Computed properties of CaHgO2 (P63/mmc)

The starting structure is a calculated one from the Alexandria database (agm005592266).

Structure relaxed by r2SCAN in the program VASP. Also run on that structure: the hybrid HSE06 (Quantum ESPRESSO).

Computing times, on virtual CPUs of a shared Intel Xeon server
Method | k-points | One run
r2SCAN (VASP) | 8×8×2 | not given
MS0 (VASP) | 8×8×2 | not given
LAK (VASP) | 8×8×2 | not given
HSE06 (Quantum ESPRESSO) | 5×5×1 | 3.6 min on 16 CPUs
DD-RSH-CAM (VASP) | 5×5×1 | not given
One run is the wall time to compute the 8-atom cell from scratch, at fixed geometry with those k-points, plus any analysis of its bands, orbitals and charges, which differs between methods. One run of DD-RSH-CAM (VASP) leaves out the run for its permittivity.

Spin-orbit coupling is left out of the properties listed below, though the crystal holds Hg. For the thermal conductivity, force constants were fitted to randomly displaced supercells, with k-meshes of their own, for the phonons' Boltzmann equation with three-phonon, four-phonon and isotope scattering. The crystal is perfect, ordered and at its 0 K volume, and conduction and scattering by electrons are left out. With r2SCAN or PBEsol, half of about 90 measured crystals came within a fifth and nine in ten within a factor of 2, not counting the softest and most anharmonic, for which no value is given. Where no program gave Born charges under r2SCAN, PBEsol's were used, which in eleven tests changed a value by up to 4%. A random alloy can conduct several times less than an ordered one, and tens of times less if its masses differ widely. A learned potential lacks long-range dipole forces, and is typically 10 to 25% from DFT.

The crystal is hexagonal (P63/mmc). Its primitive cell in POSCAR format:
CaHgO2
1.0
3.5854 0 0
-1.7927 3.105 0
0 0 12.5453
O Ca Hg
4 2 2
Direct
0.3333 0.6667 0.0918
0.6667 0.3333 0.9082
0.6667 0.3333 0.5918
0.3333 0.6667 0.4082
0 0 0
0 0 0.5
0.3333 0.6667 0.25
0.6667 0.3333 0.75

Band gap (eV): r2SCAN gives 2.64, HSE06 gives 3.72
Formation energy (eV/atom): r2SCAN gives −1.918
Volume per atom (Å³): r2SCAN gives 17.46
Mean lattice thermal conductivity at 300 K (W/(m K)): r2SCAN gives 16.9

In r2SCAN the gap is direct; the valence edge is mainly O p. In Quantum ESPRESSO, PBEsol gives a band gap of 2.42 eV (while in VASP it gives 2.23 eV). The hybrid DD-RSH-CAM in the program VASP disagrees on the band gap, giving 5.15 eV. The machine-learned potential PET-OMAD-S disagrees on the mean lattice thermal conductivity at 300 K, giving 12.5 W/(m K).

At 0 K, r2SCAN finds no imaginary vibration at the zone centre, though local-orbital LDA in the program SIESTA finds it unstable, with imaginary vibration at the zone centre (down to 25i cm⁻¹).